Relaxed structures: CaMgZnAl

In CaMgZnAl at 1.5 GPa, every Ca atom was replaced by Sr or Ba. Each began in the structure of CaMgZnAl, and the atoms and the lattice relaxed at 1.5 GPa within its symmetry.

CaMgZnAl (F-43m), at 1.5 GPa, relaxed in MS-B86bl (VASP):
{"group": "F-43m", "cell": {"a": 6.974}, "sites": [["Al", "4d", 0.25, 0.25, 0.75], ["Ca", "4a", 0, 0, 0], ["Mg", "4b", 0, 0, 0.5], ["Zn", "4c", 0.25, 0.25, 0.25]]}

CaMgZnAl (F-43m), at 1.5 GPa, relaxed in r2SCAN+D4 (VASP):
{"group": "F-43m", "cell": {"a": 6.87}, "sites": [["Al", "4d", 0.25, 0.25, 0.75], ["Ca", "4a", 0, 0, 0], ["Mg", "4b", 0, 0, 0.5], ["Zn", "4c", 0.25, 0.25, 0.25]]}

CaMgZnAl (F-43m), at 1.5 GPa, relaxed in HISS+SOC (our DFT code):
{"group": "F-43m", "cell": {"a": 6.929}, "sites": [["Al", "4d", 0.25, 0.25, 0.75], ["Ca", "4a", 0, 0, 0], ["Mg", "4b", 0, 0, 0.5], ["Zn", "4c", 0.25, 0.25, 0.25]]}

CaMgZnAl (F-43m), at 1.5 GPa, relaxed in WC (SIESTA):
{"group": "F-43m", "cell": {"a": 6.852}, "sites": [["Al", "4d", 0.25, 0.25, 0.75], ["Ca", "4a", 0, 0, 0], ["Mg", "4b", 0, 0, 0.5], ["Zn", "4c", 0.25, 0.25, 0.25]]}

SrMgZnAl (F-43m), at 1.5 GPa, relaxed in r2SCAN (our DFT code):
{"group": "F-43m", "cell": {"a": 7.132}, "sites": [["Al", "4d", 0.25, 0.25, 0.75], ["Mg", "4b", 0, 0, 0.5], ["Sr", "4a", 0, 0, 0], ["Zn", "4c", 0.25, 0.25, 0.25]]}

SrMgZnAl (F-43m), at 1.5 GPa, relaxed in LDA (VASP):
{"group": "F-43m", "cell": {"a": 6.971}, "sites": [["Al", "4d", 0.25, 0.25, 0.75], ["Mg", "4b", 0, 0, 0.5], ["Sr", "4a", 0, 0, 0], ["Zn", "4c", 0.25, 0.25, 0.25]]}

SrMgZnAl (F-43m), at 1.5 GPa, relaxed in MS-B86bl (VASP):
{"group": "F-43m", "cell": {"a": 7.188}, "sites": [["Al", "4d", 0.25, 0.25, 0.75], ["Mg", "4b", 0, 0, 0.5], ["Sr", "4a", 0, 0, 0], ["Zn", "4c", 0.25, 0.25, 0.25]]}

SrMgZnAl (F-43m), at 1.5 GPa, relaxed in r2SCAN+D4 (VASP):
{"group": "F-43m", "cell": {"a": 7.108}, "sites": [["Al", "4d", 0.25, 0.25, 0.75], ["Mg", "4b", 0, 0, 0.5], ["Sr", "4a", 0, 0, 0], ["Zn", "4c", 0.25, 0.25, 0.25]]}

SrMgZnAl (F-43m), at 1.5 GPa, relaxed in HSE06 (our DFT code):
{"group": "F-43m", "cell": {"a": 7.155}, "sites": [["Al", "4d", 0.25, 0.25, 0.75], ["Mg", "4b", 0, 0, 0.5], ["Sr", "4a", 0, 0, 0], ["Zn", "4c", 0.25, 0.25, 0.25]]}

SrMgZnAl (F-43m), at 1.5 GPa, relaxed in HISS+SOC (our DFT code):
{"group": "F-43m", "cell": {"a": 7.148}, "sites": [["Al", "4d", 0.25, 0.25, 0.75], ["Mg", "4b", 0, 0, 0.5], ["Sr", "4a", 0, 0, 0], ["Zn", "4c", 0.25, 0.25, 0.25]]}

SrMgZnAl (F-43m), at 1.5 GPa, relaxed in WC (SIESTA):
{"group": "F-43m", "cell": {"a": 7.068}, "sites": [["Al", "4d", 0.25, 0.25, 0.75], ["Mg", "4b", 0, 0, 0.5], ["Sr", "4a", 0, 0, 0], ["Zn", "4c", 0.25, 0.25, 0.25]]}

BaMgZnAl (F-43m), at 1.5 GPa, relaxed in r2SCAN (our DFT code):
{"group": "F-43m", "cell": {"a": 7.38}, "sites": [["Al", "4d", 0.25, 0.25, 0.75], ["Ba", "4a", 0, 0, 0], ["Mg", "4b", 0, 0, 0.5], ["Zn", "4c", 0.25, 0.25, 0.25]]}

BaMgZnAl (F-43m), at 1.5 GPa, relaxed in PBEsol (our DFT code):
{"group": "F-43m", "cell": {"a": 7.27}, "sites": [["Al", "4d", 0.25, 0.25, 0.75], ["Ba", "4a", 0, 0, 0], ["Mg", "4b", 0, 0, 0.5], ["Zn", "4c", 0.25, 0.25, 0.25]]}

BaMgZnAl (F-43m), at 1.5 GPa, relaxed in LDA (VASP):
{"group": "F-43m", "cell": {"a": 7.192}, "sites": [["Al", "4d", 0.25, 0.25, 0.75], ["Ba", "4a", 0, 0, 0], ["Mg", "4b", 0, 0, 0.5], ["Zn", "4c", 0.25, 0.25, 0.25]]}

BaMgZnAl (F-43m), at 1.5 GPa, relaxed in MS-B86bl (VASP):
{"group": "F-43m", "cell": {"a": 7.38}, "sites": [["Al", "4d", 0.25, 0.25, 0.75], ["Ba", "4a", 0, 0, 0], ["Mg", "4b", 0, 0, 0.5], ["Zn", "4c", 0.25, 0.25, 0.25]]}

BaMgZnAl (F-43m), at 1.5 GPa, relaxed in r2SCAN+D4 (VASP):
{"group": "F-43m", "cell": {"a": 7.348}, "sites": [["Al", "4d", 0.25, 0.25, 0.75], ["Ba", "4a", 0, 0, 0], ["Mg", "4b", 0, 0, 0.5], ["Zn", "4c", 0.25, 0.25, 0.25]]}

BaMgZnAl (F-43m), at 1.5 GPa, relaxed in HSE06 (our DFT code):
{"group": "F-43m", "cell": {"a": 7.392}, "sites": [["Al", "4d", 0.25, 0.25, 0.75], ["Ba", "4a", 0, 0, 0], ["Mg", "4b", 0, 0, 0.5], ["Zn", "4c", 0.25, 0.25, 0.25]]}

BaMgZnAl (F-43m), at 1.5 GPa, relaxed in HISS+SOC (our DFT code):
{"group": "F-43m", "cell": {"a": 7.393}, "sites": [["Al", "4d", 0.25, 0.25, 0.75], ["Ba", "4a", 0, 0, 0], ["Mg", "4b", 0, 0, 0.5], ["Zn", "4c", 0.25, 0.25, 0.25]]}

BaMgZnAl (F-43m), at 1.5 GPa, relaxed in WC (SIESTA):
{"group": "F-43m", "cell": {"a": 7.29}, "sites": [["Al", "4d", 0.25, 0.25, 0.75], ["Ba", "4a", 0, 0, 0], ["Mg", "4b", 0, 0, 0.5], ["Zn", "4c", 0.25, 0.25, 0.25]]}
